Relaxed structures: ZrPdSn

In ZrPdSn, every Pd atom was replaced by Ni, Zn or Ag. Each began in the structure of ZrPdSn, and the atoms and the lattice relaxed within its symmetry.

ZrPdSn (P63mc), relaxed in AM05 (VASP):
{"group": "P6_3mc", "cell": {"a": 4.483, "c": 6.75}, "sites": [["Pd", "2b", "1/3", "2/3", 0.1664], ["Sn", "2b", "1/3", "2/3", 0.7626], ["Zr", "2a", 0, 0, 0.0005]]}

ZrPdSn (P63mc), relaxed in MS-PBEl (VASP):
{"group": "P6_3mc", "cell": {"a": 4.497, "c": 6.865}, "sites": [["Pd", "2b", "1/3", "2/3", 0.1629], ["Sn", "2b", "1/3", "2/3", 0.764], ["Zr", "2a", 0, 0, 0.0026]]}

ZrPdSn (P63mc), relaxed in LAK (VASP):
{"group": "P6_3mc", "cell": {"a": 4.58, "c": 7.008}, "sites": [["Pd", "2b", "1/3", "2/3", 0.1598], ["Sn", "2b", "1/3", "2/3", 0.7653], ["Zr", "2a", 0, 0, 0.0043]]}

ZrPdSn (P63mc), relaxed in HSE06 (our DFT code):
{"group": "P6_3mc", "cell": {"a": 4.49, "c": 6.884}, "sites": [["Pd", "2b", "1/3", "2/3", 0.1619], ["Sn", "2b", "1/3", "2/3", 0.7655], ["Zr", "2a", 0, 0, 0.0021]]}

ZrNiSn (P63mc), relaxed in PBEsol (our DFT code):
{"group": "P6_3mc", "cell": {"a": 4.291, "c": 6.768}, "sites": [["Ni", "2b", "1/3", "2/3", 0.1569], ["Sn", "2b", "1/3", "2/3", 0.7649], ["Zr", "2a", 0, 0, 0.0077]]}

ZrNiSn (P63mc), relaxed in AM05 (VASP):
{"group": "P6_3mc", "cell": {"a": 4.294, "c": 6.735}, "sites": [["Ni", "2b", "1/3", "2/3", 0.1586], ["Sn", "2b", "1/3", "2/3", 0.7642], ["Zr", "2a", 0, 0, 0.0067]]}

ZrNiSn (P63mc), relaxed in LAK (VASP):
{"group": "P6_3mc", "cell": {"a": 4.38, "c": 6.961}, "sites": [["Ni", "2b", "1/3", "2/3", 0.1546], ["Sn", "2b", "1/3", "2/3", 0.7658], ["Zr", "2a", 0, 0, 0.0092]]}

ZrNiSn (P63mc), relaxed in HSE06 (our DFT code):
{"group": "P6_3mc", "cell": {"a": 4.304, "c": 6.83}, "sites": [["Ni", "2b", "1/3", "2/3", 0.1553], ["Sn", "2b", "1/3", "2/3", 0.7662], ["Zr", "2a", 0, 0, 0.008]]}

ZrZnSn (P63/mmc), unstable to distortion according to a learned potential, relaxed in PBEsol (our DFT code):
{"group": "P6_3/mmc", "cell": {"a": 4.568, "c": 6.352}, "sites": [["Sn", "2c", "1/3", "2/3", 0.25], ["Zn", "2d", "1/3", "2/3", 0.75], ["Zr", "2a", 0, 0, 0]]}

ZrZnSn (P63/mmc), unstable to distortion according to a learned potential, relaxed in AM05 (VASP):
{"group": "P6_3/mmc", "cell": {"a": 4.568, "c": 6.347}, "sites": [["Sn", "2c", "1/3", "2/3", 0.25], ["Zn", "2d", "1/3", "2/3", 0.75], ["Zr", "2a", 0, 0, 0]]}

ZrZnSn (P63/mmc), unstable to distortion according to a learned potential, relaxed in LAK (VASP):
{"group": "P6_3/mmc", "cell": {"a": 4.64, "c": 6.609}, "sites": [["Sn", "2c", "1/3", "2/3", 0.25], ["Zn", "2d", "1/3", "2/3", 0.75], ["Zr", "2a", 0, 0, 0]]}

ZrZnSn (P63/mmc), unstable to distortion according to a learned potential, relaxed in HSE06 (our DFT code):
{"group": "P6_3/mmc", "cell": {"a": 4.653, "c": 6.304}, "sites": [["Sn", "2c", "1/3", "2/3", 0.25], ["Zn", "2d", "1/3", "2/3", 0.75], ["Zr", "2a", 0, 0, 0]]}

ZrAgSn (P63mc), relaxed in PBEsol (our DFT code):
{"group": "P6_3mc", "cell": {"a": 4.656, "c": 6.427}, "sites": [["Ag", "2b", "1/3", "2/3", 0.2063], ["Sn", "2b", "1/3", "2/3", 0.7407], ["Zr", "2a", 0, 0, 0.4825]]}

ZrAgSn (P63mc), relaxed in AM05 (VASP):
{"group": "P6_3mc", "cell": {"a": 4.658, "c": 6.405}, "sites": [["Ag", "2b", "1/3", "2/3", 0.2124], ["Sn", "2b", "1/3", "2/3", 0.7365], ["Zr", "2a", 0, 0, 0.4806]]}

ZrAgSn (P63mc), relaxed in MS-PBEl (VASP):
{"group": "P6_3mc", "cell": {"a": 4.677, "c": 6.49}, "sites": [["Ag", "2b", "1/3", "2/3", 0.2075], ["Sn", "2b", "1/3", "2/3", 0.7392], ["Zr", "2a", 0, 0, 0.4828]]}

ZrAgSn (P63mc), relaxed in LAK (VASP):
{"group": "P6_3mc", "cell": {"a": 4.798, "c": 6.586}, "sites": [["Ag", "2b", "1/3", "2/3", 0.2136], ["Sn", "2b", "1/3", "2/3", 0.7353], ["Zr", "2a", 0, 0, 0.4806]]}

ZrAgSn (P63mc), relaxed in HSE06 (our DFT code):
{"group": "P6_3mc", "cell": {"a": 4.683, "c": 6.517}, "sites": [["Ag", "2b", "1/3", "2/3", 0.2069], ["Sn", "2b", "1/3", "2/3", 0.7404], ["Zr", "2a", 0, 0, 0.4822]]}

ZrNiSn (P63mc), held on the lattice of ZrPdSn, relaxed in r2SCAN (our DFT code):
{"group": "P6_3mc", "cell": {"a": 4.5, "c": 6.939}, "sites": [["Ni", "2b", "1/3", "2/3", 0.1483], ["Sn", "2b", "1/3", "2/3", 0.7662], ["Zr", "2a", 0, 0, 0.015]]}

ZrNiSn (P63mc), held on the lattice of ZrPdSn, relaxed in PBEsol (our DFT code):
{"group": "P6_3mc", "cell": {"a": 4.48, "c": 6.784}, "sites": [["Ni", "2b", "1/3", "2/3", 0.154], ["Sn", "2b", "1/3", "2/3", 0.764], ["Zr", "2a", 0, 0, 0.0116]]}

ZrNiSn (P63mc), held on the lattice of ZrPdSn, relaxed in AM05 (VASP):
{"group": "P6_3mc", "cell": {"a": 4.483, "c": 6.75}, "sites": [["Ni", "2b", "1/3", "2/3", 0.1561], ["Sn", "2b", "1/3", "2/3", 0.7633], ["Zr", "2a", 0, 0, 0.0101]]}

ZrNiSn (P63mc), held on the lattice of ZrPdSn, relaxed in LAK (VASP):
{"group": "P6_3mc", "cell": {"a": 4.58, "c": 7.009}, "sites": [["Ni", "2b", "1/3", "2/3", 0.1491], ["Sn", "2b", "1/3", "2/3", 0.7659], ["Zr", "2a", 0, 0, 0.0145]]}

ZrNiSn (P63mc), held on the lattice of ZrPdSn, relaxed in HSE06 (our DFT code):
{"group": "P6_3mc", "cell": {"a": 4.49, "c": 6.884}, "sites": [["Ni", "2b", "1/3", "2/3", 0.1514], ["Sn", "2b", "1/3", "2/3", 0.766], ["Zr", "2a", 0, 0, 0.0121]]}
